Relaxed structures: Hf4ZrN5

In Hf4ZrN5, every Zr atom was replaced by Ti or Nb. Each began in the structure of Hf4ZrN5, and the atoms and the lattice relaxed within its symmetry.

Hf4ZrN5 (I4/mmm), relaxed in vdW-DF (SIESTA):
{"group": "I4/mmm", "cell": {"a": 3.25, "c": 23.031}, "sites": [["Hf", "4e", 0, 0, 0.2007], ["Hf", "4e", 0, 0, 0.4009], ["N", "2b", 0, 0, 0.5], ["N", "4e", 0, 0, 0.1017], ["N", "4e", 0, 0, 0.3009], ["Zr", "2a", 0, 0, 0]]}

Hf4TiN5 (I4/mmm), relaxed in r2SCAN (VASP):
{"group": "I4/mmm", "cell": {"a": 3.156, "c": 22.447}, "sites": [["Hf", "4e", 0, 0, 0.2004], ["Hf", "4e", 0, 0, 0.4046], ["N", "2b", 0, 0, 0.5], ["N", "4e", 0, 0, 0.099], ["N", "4e", 0, 0, 0.3023], ["Ti", "2a", 0, 0, 0]]}

Hf4TiN5 (I4/mmm), relaxed in vdW-DF (SIESTA):
{"group": "I4/mmm", "cell": {"a": 3.209, "c": 22.808}, "sites": [["Hf", "4e", 0, 0, 0.2], ["Hf", "4e", 0, 0, 0.4049], ["N", "2b", 0, 0, 0.5], ["N", "4e", 0, 0, 0.0988], ["N", "4e", 0, 0, 0.302], ["Ti", "2a", 0, 0, 0]]}

Hf4NbN5 (I4/mmm), unstable to distortion according to a learned potential, relaxed in r2SCAN (VASP):
{"group": "I4/mmm", "cell": {"a": 3.171, "c": 22.582}, "sites": [["Hf", "4e", 0, 0, 0.201], ["Hf", "4e", 0, 0, 0.4042], ["N", "2b", 0, 0, 0.5], ["N", "4e", 0, 0, 0.1017], ["N", "4e", 0, 0, 0.3026], ["Nb", "2a", 0, 0, 0]]}

Hf4NbN5 (I4/mmm), unstable to distortion according to a learned potential, relaxed in vdW-DF (SIESTA):
{"group": "I4/mmm", "cell": {"a": 3.223, "c": 22.957}, "sites": [["Hf", "4e", 0, 0, 0.2008], ["Hf", "4e", 0, 0, 0.4043], ["N", "2b", 0, 0, 0.5], ["N", "4e", 0, 0, 0.1014], ["N", "4e", 0, 0, 0.3023], ["Nb", "2a", 0, 0, 0]]}
